Relaxed structures: Ca2Ga2O5

In Ca2Ga2O5, one Ga atom in 8 (6-fold site) was replaced by Al, Zn or Pb. All runs used one cell of 36 atoms, in which the atoms and the lattice relaxed.

Ca2Ga2O5 (Ima2), relaxed in r2SCAN+rVV10:
{"group": "Ima2", "cell": {"a": 14.546, "b": 5.555, "c": 5.333}, "sites": [["Ca", "8c", 0.1071, 0.0272, 0.9965], ["Ga", "4a", 0, 0, 0.485], ["Ga", "4b", 0.25, 0.5703, 0.0322], ["O", "4b", 0.25, 0.623, 0.3831], ["O", "8c", 0.0144, 0.7456, 0.2368], ["O", "8c", 0.141, 0.0704, 0.4542]]}

Al substituting for Ga (6-fold site) in Ca2Ga2O5 (Ima2), 1 in 8, relaxed in r2SCAN:
36
Lattice="0.0048 5.5295 -5.3246 -0.0048 -5.5291 -5.3243 -7.3061 -2.7708 -2.6622" pbc="T T T"
O -5.307 -2.437 -10.85
Ca -5.74 -0.17 -10.669
Ca -1.557 -0.141 -10.669
O -7.131 -4.103 -9.417
O -3.65 -3.436 -8.601
O -3.651 2.089 -8.605
O -5.247 -5.913 -8.231
O -5.225 -0.385 -8.223
O -1.999 -0.334 -8.187
Ga -7.303 -5.538 -8.069
Al 0 0 -8.067
Ca -5.748 -2.622 -8.027
Ca -1.565 -2.601 -8.006
Ga -3.651 -5.145 -7.816
Ga -3.631 0.385 -7.812
O -0.176 1.336 -6.753
O -7.099 -4.181 -6.732
O -0.208 -4.167 -6.729
O -7.13 1.387 -6.711
O -3.659 -4.864 -5.941
O -3.653 0.671 -5.941
O -5.253 -2.382 -5.567
O -2.061 -2.394 -5.554
O -2.078 3.151 -5.574
Ca -5.747 -0.137 -5.354
Ca -1.559 -0.149 -5.364
Ga -0.004 2.767 -5.408
Ga -3.662 -3.156 -5.153
Ga -3.668 2.374 -5.151
O -7.102 -4.137 -4.065
O -0.207 1.414 -4.072
O -0.176 -4.16 -4.047
O -2.054 -0.387 -2.905
Ca -5.748 -2.628 -2.681
Ca -1.56 -2.632 -2.693
Ga 0 0 -2.75

Al substituting for Ga (6-fold site) in Ca2Ga2O5 (Ima2), 1 in 8, relaxed in PBEsol:
36
Lattice="0.0047 5.5357 -5.3257 -0.0048 -5.5353 -5.3253 -7.265 -2.7738 -2.6627" pbc="T T T"
O -5.28 -2.423 -10.867
Ca -5.708 -0.174 -10.658
Ca -1.548 -0.144 -10.659
O -7.079 -4.104 -9.412
O -3.629 -3.432 -8.599
O -3.63 2.099 -8.605
O -5.217 -5.939 -8.255
O -5.196 -0.404 -8.246
O -1.985 -0.351 -8.204
Ga -7.262 -5.544 -8.066
Al 0 0.001 -8.064
Ca -5.716 -2.621 -8.019
Ca -1.556 -2.6 -7.994
Ga -3.63 -5.151 -7.822
Ga -3.611 0.385 -7.817
O -7.042 -4.191 -6.726
O -0.223 -4.177 -6.723
O -0.187 1.334 -6.748
O -7.079 1.385 -6.706
O -3.638 -4.878 -5.94
O -3.634 0.665 -5.939
O -5.223 -2.366 -5.591
O -2.049 -2.378 -5.576
O -2.067 3.174 -5.597
Ca -1.551 -0.154 -5.356
Ga -0.004 2.771 -5.405
Ca -5.716 -0.141 -5.344
Ga -3.643 -3.159 -5.159
Ga -3.647 2.378 -5.154
O -7.047 -4.136 -4.058
O -0.222 1.42 -4.066
O -0.186 -4.161 -4.041
O -2.042 -0.407 -2.929
Ca -5.716 -2.628 -2.67
Ca -1.55 -2.631 -2.683
Ga -0.001 0 -2.746

Al substituting for Ga (6-fold site) in Ca2Ga2O5 (Ima2), 1 in 8, relaxed in r2SCAN+rVV10:
36
Lattice="0.0051 5.5135 -5.306 -0.0051 -5.5131 -5.3057 -7.2902 -2.7631 -2.6529" pbc="T T T"
O -5.297 -2.429 -10.814
Ca -5.728 -0.167 -10.633
Ca -1.553 -0.138 -10.633
O -7.113 -4.091 -9.384
O -3.642 -3.422 -8.566
O -3.643 2.086 -8.57
O -5.238 -5.898 -8.205
O -5.216 -0.386 -8.196
O -1.993 -0.335 -8.161
Ga -7.287 -5.522 -8.042
Ca -5.736 -2.618 -8
Ca -1.561 -2.596 -7.979
Al 0 0 -8.039
Ga -3.643 -5.132 -7.788
Ga -3.623 0.381 -7.784
O -7.08 -4.17 -6.708
O -0.211 -4.155 -6.705
O -0.178 1.332 -6.729
O -7.112 1.382 -6.688
O -3.651 -4.855 -5.915
O -3.645 0.664 -5.914
O -2.071 3.143 -5.557
O -5.243 -2.374 -5.55
O -2.055 -2.386 -5.536
Ga -0.004 2.759 -5.39
Ca -5.735 -0.135 -5.337
Ca -1.556 -0.147 -5.345
Ga -3.655 -3.144 -5.135
Ga -3.659 2.37 -5.132
O -7.084 -4.124 -4.051
O -0.21 1.41 -4.058
O -0.178 -4.147 -4.032
O -2.048 -0.387 -2.898
Ca -5.736 -2.624 -2.673
Ca -1.556 -2.627 -2.685
Ga 0 0 -2.74

Zn substituting for Ga (6-fold site) in Ca2Ga2O5 (Ima2), 1 in 8, spin-polarized, relaxed in r2SCAN:
36
Lattice="-0.0087 5.6097 -5.3068 0.0078 -5.6086 -5.3057 -7.333 -2.7936 -2.6534" pbc="T T T"
O -5.151 -2.345 -10.884
Ca -5.752 -0.169 -10.64
Ca -1.594 -0.162 -10.589
O -7.117 -4.192 -9.334
O -3.653 -3.506 -8.579
O -3.689 2.12 -8.577
O -2.185 -0.444 -8.257
O -5.255 -5.985 -8.196
O -5.315 -0.375 -8.181
Ca -5.746 -2.637 -8.008
Ca -1.582 -2.619 -7.984
Ga -7.333 0.013 -8.038
Zn -0.004 0 -8.036
Ga -3.652 -5.211 -7.79
Ga -3.708 0.4 -7.804
O -7.121 -4.213 -6.707
O -0.204 -4.229 -6.701
O -7.112 1.37 -6.706
O -0.23 1.392 -6.688
O -3.661 -4.9 -5.921
O -3.663 0.701 -5.928
O -5.261 -2.395 -5.565
O -2.073 -2.41 -5.534
O -2.024 3.184 -5.536
Ga -7.33 -2.793 -5.382
Ga -0.002 -2.805 -5.386
Ca -1.582 -0.162 -5.346
Ca -5.75 -0.146 -5.325
Ga -3.676 -3.19 -5.142
Ga -3.631 2.416 -5.146
O -7.109 -4.161 -4.052
O -0.213 -4.157 -4.059
O -0.222 1.41 -4.05
O -2.071 -0.401 -2.886
Ca -1.584 -2.65 -2.674
Ca -5.745 -2.624 -2.62

Zn substituting for Ga (6-fold site) in Ca2Ga2O5 (Ima2), 1 in 8, spin-polarized, relaxed in PBEsol:
36
Lattice="-0.0075 5.6256 -5.295 0.0078 -5.6246 -5.2939 -7.2937 -2.8023 -2.6468" pbc="T T T"
O -5.132 -2.345 -10.872
Ca -5.718 -0.183 -10.606
Ca -1.584 -0.167 -10.554
O -7.065 -4.205 -9.303
O -3.633 -3.508 -8.553
O -3.668 2.135 -8.55
O -2.164 -0.454 -8.252
O -5.223 -6.024 -8.196
O -5.28 -0.397 -8.185
Ca -5.714 -2.64 -7.985
Ca -1.575 -2.615 -7.956
Ga -7.292 0.011 -8.017
Zn -0.005 -0.001 -8.011
Ga -3.63 -5.226 -7.777
Ga -3.685 0.403 -7.791
O -7.065 -4.228 -6.682
O -0.22 -4.245 -6.683
O -7.061 1.368 -6.688
O -0.242 1.395 -6.664
O -3.642 -4.924 -5.9
O -3.644 0.696 -5.909
O -5.235 -2.383 -5.574
O -2.065 -2.398 -5.542
O -2.018 3.217 -5.546
Ga -7.289 -2.801 -5.366
Ga -0.001 -2.813 -5.37
Ca -5.717 -0.151 -5.301
Ca -1.575 -0.169 -5.325
Ga -3.66 -3.2 -5.135
Ga -3.613 2.421 -5.138
O -7.051 -4.169 -4.038
O -0.223 -4.164 -4.047
O -0.239 1.419 -4.033
O -2.057 -0.42 -2.9
Ca -1.576 -2.652 -2.659
Ca -5.712 -2.627 -2.597

Zn substituting for Ga (6-fold site) in Ca2Ga2O5 (Ima2), 1 in 8, spin-polarized, relaxed in r2SCAN+rVV10:
36
Lattice="-0.009 5.5933 -5.2875 0.0085 -5.5925 -5.2866 -7.3128 -2.7849 -2.6436" pbc="T T T"
O -5.141 -2.337 -10.844
Ca -5.738 -0.165 -10.604
Ca -1.588 -0.16 -10.553
O -7.093 -4.179 -9.303
O -3.643 -3.492 -8.543
O -3.68 2.118 -8.54
O -5.242 -5.969 -8.167
O -5.302 -0.375 -8.152
O -2.175 -0.444 -8.226
Ca -5.73 -2.632 -7.981
Ca -1.575 -2.614 -7.959
Ga -7.31 0.013 -8.01
Zn -0.003 0 -8.007
Ga -3.641 -5.198 -7.761
Ga -3.697 0.398 -7.774
O -7.096 -4.199 -6.684
O -0.207 -4.219 -6.675
O -7.09 1.368 -6.681
O -0.233 1.386 -6.665
O -3.65 -4.89 -5.894
O -3.653 0.696 -5.901
O -5.248 -2.385 -5.545
O -2.063 -2.402 -5.515
O -2.018 3.177 -5.518
Ga -7.311 -2.784 -5.363
Ga -0.005 -2.797 -5.367
Ca -1.577 -0.158 -5.329
Ca -5.734 -0.142 -5.304
Ga -3.665 -3.179 -5.122
Ga -3.623 2.411 -5.126
O -7.085 -4.149 -4.037
O -0.216 -4.145 -4.041
O -0.224 1.408 -4.035
O -2.062 -0.402 -2.877
Ca -1.579 -2.646 -2.663
Ca -5.731 -2.617 -2.613

Pb substituting for Ga (6-fold site) in Ca2Ga2O5 (Ima2), 1 in 8, relaxed in r2SCAN:
36
Lattice="-0.024 5.7373 -5.4701 0.0244 -5.7485 -5.4818 -7.253 -2.8433 -2.7407" pbc="T T T"
O -4.999 -2.268 -11.411
Pb -7.25 -2.851 -11.034
Ca -1.624 -0.194 -11.045
Ca -5.681 -0.056 -10.965
O -6.859 -4.37 -9.523
O -3.662 -3.659 -8.956
O -3.606 2.1 -8.909
O -2.24 -0.588 -8.636
O -5.227 -0.454 -8.553
O -5.192 -6.202 -8.431
Ca -1.586 -2.804 -8.276
Ga -7.223 0 -8.267
Ga -3.656 -5.327 -8.058
Ca -5.642 -2.7 -8.056
Ga -3.674 0.389 -8.074
O -0.212 -4.359 -6.913
O -7.053 -4.267 -6.862
O -6.852 1.244 -6.944
O -0.372 1.529 -6.802
O -3.612 -4.918 -6.198
O -3.628 0.763 -6.195
O -2.063 -2.356 -5.839
O -5.159 -2.446 -5.651
O -2.019 3.294 -5.628
Ga -0.04 -2.857 -5.545
Ca -5.669 -0.211 -5.405
Ga -3.551 -3.255 -5.304
Ca -1.597 -0.137 -5.337
Ga -3.621 2.478 -5.348
O -7.045 -4.213 -4.159
O -0.422 -4.1 -4.232
O -0.185 1.396 -4.131
O -2.094 -0.402 -2.946
Ca -5.634 -2.685 -2.847
Ga 0 -0.001 -2.772
Ca -1.576 -2.636 -2.663

Pb substituting for Ga (6-fold site) in Ca2Ga2O5 (Ima2), 1 in 8, relaxed in PBEsol:
36
Lattice="-0.025 5.7284 -5.464 0.0246 -5.7423 -5.4784 -7.2246 -2.8394 -2.7395" pbc="T T T"
O -4.989 -2.252 -11.42
Pb -7.222 -2.848 -11.023
Ca -1.62 -0.191 -11.029
Ca -5.656 -0.054 -10.944
O -6.798 -4.352 -9.508
O -3.645 -3.644 -8.941
O -3.593 2.105 -8.895
O -2.226 -0.604 -8.647
O -5.205 -0.472 -8.571
O -5.175 -6.214 -8.442
Ca -1.583 -2.803 -8.261
Ga -7.197 -0.002 -8.256
Ga -3.644 -5.324 -8.056
Ga -3.657 0.382 -8.069
Ca -5.618 -2.697 -8.039
O -0.222 -4.357 -6.901
O -7.013 -4.268 -6.851
O -6.801 1.239 -6.93
O -0.4 1.515 -6.788
O -3.598 -4.923 -6.188
O -3.615 0.749 -6.182
O -2.05 -2.337 -5.865
O -5.137 -2.43 -5.663
O -2.017 3.309 -5.642
Ga -0.036 -2.854 -5.537
Ca -5.647 -0.213 -5.391
Ga -3.529 -3.247 -5.305
Ca -1.592 -0.138 -5.324
Ga -3.615 2.477 -5.346
O -0.453 -4.093 -4.22
O -7.007 -4.208 -4.149
O -0.195 1.399 -4.122
O -2.086 -0.417 -2.962
Ca -5.61 -2.689 -2.844
Ga -0.001 -0.002 -2.766
Ca -1.573 -2.633 -2.647

Pb substituting for Ga (6-fold site) in Ca2Ga2O5 (Ima2), 1 in 8, relaxed in r2SCAN+rVV10:
36
Lattice="-0.029 5.7217 -5.4518 0.0244 -5.7336 -5.4641 -7.2246 -2.8327 -2.7351" pbc="T T T"
O -4.976 -2.25 -11.39
Pb -7.222 -2.841 -11.005
Ca -1.626 -0.187 -11.011
Ca -5.665 -0.052 -10.919
O -6.821 -4.331 -9.475
O -3.653 -3.649 -8.926
O -3.597 2.097 -8.877
O -2.232 -0.593 -8.61
O -5.209 -0.456 -8.536
O -5.181 -6.186 -8.408
Ca -1.582 -2.8 -8.26
Ga -7.201 0.002 -8.241
Ga -3.647 -5.314 -8.032
Ca -5.618 -2.694 -8.026
Ga -3.662 0.386 -8.048
O -0.219 -4.331 -6.905
O -6.814 1.227 -6.908
O -7.026 -4.273 -6.826
O -0.378 1.539 -6.799
O -3.602 -4.903 -6.177
O -3.613 0.759 -6.172
O -2.056 -2.342 -5.831
O -5.144 -2.436 -5.631
O -2.007 3.287 -5.595
Ga -0.04 -2.85 -5.527
Ca -5.645 -0.206 -5.38
Ga -3.536 -3.242 -5.288
Ca -1.589 -0.136 -5.332
Ga -3.612 2.474 -5.332
O -0.447 -4.109 -4.237
O -7.017 -4.185 -4.132
O -0.188 1.378 -4.133
O -2.087 -0.402 -2.937
Ca -5.614 -2.68 -2.84
Ga -0.004 -0.001 -2.762
Ca -1.571 -2.629 -2.66
